Relaxed structures: Hf8C3N2

One point defect at a time was put into Hf8C3N2: C vacancy (site 2 of 2); Hf vacancy (next to 3 C and 1 N); Hf vacancy (next to 2 C and 1 N). The perfect cell has 26 atoms. Its lattice was held, and the atoms relaxed.

A neutral C vacancy (site 2 of 2) in Hf8C3N2 (C2/m), 26-atom cell, relaxed in r2SCAN:
25
Lattice="0 -6.4714 0 5.6129 3.2357 -0.0073 1.7534 -3.2357 10.6047" pbc="T T T"
C 0.002 -6.469 0.01
Hf 3.727 -3.274 1.321
Hf 0.95 -4.897 1.353
Hf 0.89 -1.6 1.387
Hf 3.703 -0.027 1.418
N 1.835 -0.033 2.644
C 4.648 1.607 2.646
N 1.848 -3.269 2.655
Hf 2.793 -4.835 3.912
Hf 2.734 -1.661 3.946
Hf 5.593 -0.027 3.873
Hf 5.569 -3.274 3.971
C 3.682 -3.233 5.288
Hf 1.765 -6.456 6.723
Hf 4.574 -4.793 6.685
Hf 1.816 -3.212 6.655
Hf 4.571 -1.634 6.652
N 5.522 -3.215 7.944
C 2.718 -8.068 7.952
N 5.528 -6.451 7.952
C 2.718 -4.836 7.952
Hf 3.671 -6.456 9.181
Hf 6.479 -4.87 9.245
Hf 3.621 -3.212 9.249
Hf 6.476 -1.558 9.211

A neutral C vacancy (site 2 of 2) in Hf8C3N2 (C2/m), 26-atom cell, relaxed in PBEsol:
25
Lattice="0 -6.4337 0 5.5749 3.2169 -0.0025 1.7504 -3.2169 10.5304" pbc="T T T"
C 5.571 -3.21 0.008
Hf 3.705 -3.256 1.319
Hf 0.94 -4.87 1.352
Hf 0.889 -1.585 1.379
Hf 3.672 -0.007 1.392
N 1.833 -3.243 2.629
N 1.83 -0.026 2.635
C 4.619 1.593 2.631
Hf 2.774 -4.802 3.885
Hf 5.532 -3.256 3.942
Hf 2.723 -1.653 3.912
Hf 5.566 -0.007 3.869
C 3.666 -3.21 5.253
Hf 4.551 -4.771 6.642
Hf 1.812 -3.2 6.609
Hf 4.55 -1.63 6.616
Hf 1.764 -6.421 6.667
C 2.707 -8.024 7.897
N 5.496 -6.418 7.897
C 2.707 -4.814 7.897
N 5.492 -3.201 7.894
Hf 3.649 -6.421 9.127
Hf 6.438 -4.847 9.176
Hf 3.602 -3.2 9.185
Hf 6.437 -1.554 9.15

A neutral Hf vacancy (next to 3 C and 1 N) in Hf8C3N2 (C2/m), 26-atom cell, relaxed in r2SCAN:
25
Lattice="0 -6.4714 0 5.6129 3.2357 -0.0073 1.7534 -3.2357 10.6047" pbc="T T T"
C 0.007 -6.471 0.021
Hf 3.789 -3.236 1.406
Hf 3.693 0 1.354
Hf 0.881 -4.928 1.456
Hf 0.881 -1.544 1.456
C 4.626 -1.54 2.592
N 1.949 0 2.567
C 4.626 1.54 2.592
N 1.835 -3.236 2.705
Hf 2.832 -4.796 3.922
Hf 2.832 -1.675 3.922
Hf 5.561 0 3.879
C 3.644 -3.236 5.325
Hf 4.557 -4.799 6.646
Hf 4.557 -1.673 6.646
Hf 1.763 -6.471 6.715
Hf 1.784 -3.236 6.67
N 5.519 -3.236 7.89
C 2.719 -8.071 7.96
N 5.52 -6.471 7.984
C 2.719 -4.872 7.96
Hf 3.677 -6.471 9.198
Hf 6.474 -4.888 9.213
Hf 3.612 -3.236 9.238
Hf 6.474 -1.583 9.213

A neutral Hf vacancy (next to 3 C and 1 N) in Hf8C3N2 (C2/m), 26-atom cell, relaxed in PBEsol:
25
Lattice="0 -6.4337 0 5.5749 3.2169 -0.0025 1.7504 -3.2169 10.5304" pbc="T T T"
C 0.006 -6.434 0.019
Hf 3.673 0 1.345
Hf 0.878 -4.898 1.447
Hf 3.763 -3.217 1.4
Hf 0.878 -1.536 1.447
C 4.596 -1.538 2.587
N 1.932 0 2.562
C 4.596 1.538 2.587
N 1.825 -3.217 2.672
Hf 2.801 -4.772 3.894
Hf 2.801 -1.662 3.894
Hf 5.527 0 3.864
C 3.63 -3.217 5.284
Hf 4.54 -4.772 6.601
Hf 1.785 -3.217 6.622
Hf 4.54 -1.662 6.601
Hf 1.756 -6.434 6.661
C 2.709 -8.024 7.901
N 5.492 -6.434 7.922
C 2.709 -4.843 7.901
N 5.49 -3.217 7.855
Hf 3.659 -6.434 9.136
Hf 6.436 -4.86 9.153
Hf 3.596 -3.217 9.176
Hf 6.436 -1.574 9.153

A neutral Hf vacancy (next to 2 C and 1 N) in Hf8C3N2 (C2/m), 26-atom cell, relaxed in r2SCAN:
25
Lattice="0 -6.4714 0 5.6129 3.2357 -0.0073 1.7534 -3.2357 10.6047" pbc="T T T"
C 0.017 0 0.024
Hf 0.916 -4.931 1.416
Hf 3.788 -3.236 1.373
Hf 0.916 -1.54 1.416
C 4.703 -4.806 2.648
N 1.844 -3.236 2.601
C 4.703 -1.665 2.648
N 1.75 -6.471 2.727
Hf 5.534 0 3.776
Hf 2.827 -4.844 3.862
Hf 2.827 -1.628 3.862
Hf 5.537 -3.236 4.02
C 3.656 -3.236 5.284
Hf 1.81 -3.236 6.627
Hf 1.756 -6.471 6.743
Hf 4.563 -4.811 6.68
Hf 4.563 -1.661 6.68
N 5.527 0 7.941
C 2.704 -4.844 7.95
N 5.514 -3.236 7.991
C 2.704 -1.627 7.95
Hf 3.66 -6.471 9.187
Hf 6.479 -4.907 9.212
Hf 3.602 -3.236 9.233
Hf 6.479 -1.564 9.212

A neutral Hf vacancy (next to 2 C and 1 N) in Hf8C3N2 (C2/m), 26-atom cell, relaxed in PBEsol:
25
Lattice="0 -6.4337 0 5.5749 3.2169 -0.0025 1.7504 -3.2169 10.5304" pbc="T T T"
C 0.017 0 0.02
Hf 0.915 -4.898 1.403
Hf 3.759 -3.217 1.361
Hf 0.915 -1.536 1.403
C 4.668 -4.782 2.63
N 1.835 -3.217 2.592
C 4.668 -1.651 2.63
N 1.746 -6.434 2.706
Hf 2.805 -4.814 3.835
Hf 2.805 -1.62 3.835
Hf 5.501 0 3.764
Hf 5.501 -3.217 3.99
C 3.638 -3.217 5.251
Hf 4.542 -4.783 6.637
Hf 1.803 -3.217 6.588
Hf 4.542 -1.65 6.637
Hf 1.754 -6.434 6.688
C 2.693 -4.817 7.897
N 5.486 -3.217 7.932
C 2.693 -1.617 7.897
N 5.497 0 7.89
Hf 3.644 -6.434 9.124
Hf 6.437 -4.875 9.158
Hf 3.588 -3.217 9.175
Hf 6.437 -1.559 9.158
